Relaxed structures: In2AlP2As

Biaxial strain was applied to In2AlP2As in the (0001) plane. Positive strain is tensile. Indices refer to the conventional cell of the ordered crystal (P3m1). The atoms and the rest of the lattice relaxed, so that the only stress is the imposed one.

In2AlP2As (P3m1), -3% biaxial strain in the (0001) plane, relaxed in PBE (VASP):
{"group": "P3m1", "cell": {"a": 4.037, "c": 10.346}, "sites": [["Al", "1b", "1/3", "2/3", 0.3256], ["As", "1c", "2/3", "1/3", 0.4054], ["In", "1a", 0, 0, 0.0034], ["In", "1c", "2/3", "1/3", 0.6629], ["P", "1a", 0, 0, 0.7561], ["P", "1b", "1/3", "2/3", 0.0966]]}

In2AlP2As (P3m1), -1.5% biaxial strain in the (0001) plane, relaxed in PBE (VASP):
{"group": "P3m1", "cell": {"a": 4.099, "c": 10.258}, "sites": [["Al", "1b", "1/3", "2/3", 0.3264], ["As", "1c", "2/3", "1/3", 0.4041], ["In", "1a", 0, 0, 0.0049], ["In", "1c", "2/3", "1/3", 0.6645], ["P", "1a", 0, 0, 0.7548], ["P", "1b", "1/3", "2/3", 0.0952]]}

In2AlP2As (P3m1), +1.5% biaxial strain in the (0001) plane, relaxed in PBE (VASP):
{"group": "P3m1", "cell": {"a": 4.224, "c": 10.097}, "sites": [["Al", "1b", "1/3", "2/3", 0.3279], ["As", "1c", "2/3", "1/3", 0.4019], ["In", "1a", 0, 0, 0.0076], ["In", "1c", "2/3", "1/3", 0.6673], ["P", "1a", 0, 0, 0.7526], ["P", "1b", "1/3", "2/3", 0.0927]]}

In2AlP2As (P3m1), +3% biaxial strain in the (0001) plane, relaxed in PBE (VASP):
{"group": "P3m1", "cell": {"a": 4.286, "c": 10.023}, "sites": [["Al", "1b", "1/3", "2/3", 0.3285], ["As", "1c", "2/3", "1/3", 0.4009], ["In", "1a", 0, 0, 0.0088], ["In", "1c", "2/3", "1/3", 0.6686], ["P", "1a", 0, 0, 0.7516], ["P", "1b", "1/3", "2/3", 0.0916]]}

In2AlP2As (P3m1), +3% biaxial strain in the (0001) plane, other dimensions held, relaxed in PBE (VASP):
{"group": "P3m1", "cell": {"a": 4.286, "c": 10.175}, "sites": [["Al", "1b", "1/3", "2/3", 0.3275], ["As", "1c", "2/3", "1/3", 0.4018], ["In", "1a", 0, 0, 0.008], ["In", "1c", "2/3", "1/3", 0.6679], ["P", "1a", 0, 0, 0.7525], ["P", "1b", "1/3", "2/3", 0.0924]]}
